Relaxed structures: Ge3Te4

Sheets with different numbers of (0001) layers were taken from layered Ge3Te4, stacked as in the bulk. Each sheet stands free in vacuum, and its atoms and in-plane lattice relaxed.

Ge3Te4 (R-3m), relaxed in rVV10 (our DFT code):
{"group": "R-3m", "cell": {"a": 4.109, "c": 42.068}, "sites": [["Ge", "3a", 0, 0, 0], ["Ge", "6c", 0, 0, 0.2408], ["Te", "6c", 0, 0, 0.1296], ["Te", "6c", 0, 0, 0.3754]]}

Ge3Te4 (R-3m), relaxed in BEEF-vdW (VASP):
{"group": "R-3m", "cell": {"a": 4.088, "c": 42.943}, "sites": [["Ge", "3a", 0, 0, 0], ["Ge", "6c", 0, 0, 0.2421], ["Te", "6c", 0, 0, 0.1273], ["Te", "6c", 0, 0, 0.3742]]}

Ge3Te4 (R-3m), relaxed in LDA (CP2K):
{"group": "R-3m", "cell": {"a": 3.98, "c": 40.419}, "sites": [["Ge", "3a", 0, 0, 0], ["Ge", "6c", 0, 0, 0.2421], ["Te", "6c", 0, 0, 0.1292], ["Te", "6c", 0, 0, 0.3756]]}

A sheet of Ge3Te4 (R-3m), 1 layer, relaxed in r2SCAN+rVV10 (our DFT code):
7
Lattice="3.9969 0 0 -1.9984 3.4614 0 0 0 23.8973" pbc="T T F"
Te 0 0 6.645
Ge 1.998 1.154 8.166
Te 0 2.308 10.239
Ge 0 0 11.949
Te 1.998 1.154 13.658
Ge 0 2.308 15.731
Te 0 0 17.252

A sheet of Ge3Te4 (R-3m), 1 layer, relaxed in rVV10 (our DFT code):
7
Lattice="4.0893 0 0 -2.0447 3.5414 0 0 0 23.8973" pbc="T T F"
Te 0 0 6.452
Ge 2.045 1.18 8.002
Te 0 2.361 10.185
Ge 0 0 11.949
Te 2.045 1.18 13.712
Ge 0 2.361 15.895
Te 0 0 17.445

A sheet of Ge3Te4 (R-3m), 1 layer, relaxed in BEEF-vdW (VASP):
7
Lattice="4.0805 0 0 -2.0402 3.5338 0 0 0 23.8973" pbc="T T F"
Te 0 0 6.445
Ge 2.04 1.178 7.986
Te 0 2.356 10.207
Ge 0 0 11.949
Te 2.04 1.178 13.69
Ge 0 2.356 15.911
Te 0 0 17.452

A sheet of Ge3Te4 (R-3m), 1 layer, relaxed in LDA (CP2K):
7
Lattice="3.9625 0 0 -1.9813 3.4316 0 0 0 23.8973" pbc="T T F"
Te 0 0 6.696
Ge 1.981 1.144 8.22
Te 0 2.288 10.24
Ge 0 0 11.949
Te 1.981 1.144 13.657
Ge 0 2.288 15.677
Te 0 0 17.201

A sheet of Ge3Te4 (R-3m), 2 layers, relaxed in r2SCAN+rVV10 (our DFT code):
14
Lattice="3.9982 0 0 -1.9991 3.4626 0 0 0 37.8893" pbc="T T F"
Te 0 0 6.706
Ge 1.999 1.154 8.226
Te 0 2.308 10.293
Ge 0 0 12.004
Te 1.999 1.154 13.718
Ge 0 2.308 15.794
Te 0 0 17.32
Te 0 2.308 20.57
Ge 0 0 22.096
Te 1.999 1.154 24.172
Ge 0 2.308 25.885
Te 0 0 27.596
Ge 1.999 1.154 29.663
Te 0 2.308 31.184

A sheet of Ge3Te4 (R-3m), 2 layers, relaxed in rVV10 (our DFT code):
14
Lattice="4.0995 0 0 -2.0498 3.5503 0 0 0 37.8893" pbc="T T F"
Te 0 0 6.445
Ge 2.05 1.183 7.985
Te 0 2.367 10.212
Ge 0 0 11.939
Te 2.05 1.183 13.747
Ge 0 2.367 15.847
Te 0 0 17.42
Te 0 2.367 20.47
Ge 0 0 22.043
Te 2.05 1.183 24.142
Ge 0 2.367 25.951
Te 0 0 27.677
Ge 2.05 1.183 29.905
Te 0 2.367 31.444

A sheet of Ge3Te4 (R-3m), 2 layers, relaxed in BEEF-vdW (VASP):
14
Lattice="4.0853 0 0 -2.0427 3.538 0 0 0 37.8893" pbc="T T F"
Te 0 0 6.294
Ge 2.043 1.179 7.831
Te 0 2.359 10.075
Ge 0 0 11.8
Te 2.043 1.179 13.556
Ge 0 2.359 15.726
Te 0 0 17.275
Te 0 2.359 20.614
Ge 0 0 22.163
Te 2.043 1.179 24.333
Ge 0 2.359 26.089
Te 0 0 27.815
Ge 2.043 1.179 30.059
Te 0 2.359 31.596

A sheet of Ge3Te4 (R-3m), 2 layers, relaxed in LDA (CP2K):
14
Lattice="3.9734 0 0 -1.9867 3.4411 0 0 0 37.8893" pbc="T T F"
Te 0 0 6.964
Ge 1.987 1.147 8.482
Te 0 2.294 10.501
Ge 0 0 12.195
Te 1.987 1.147 13.916
Ge 0 2.294 15.907
Te 0 0 17.444
Te 0 2.294 20.445
Ge 0 0 21.982
Te 1.987 1.147 23.974
Ge 0 2.294 25.694
Te 0 0 27.388
Ge 1.987 1.147 29.407
Te 0 2.294 30.926
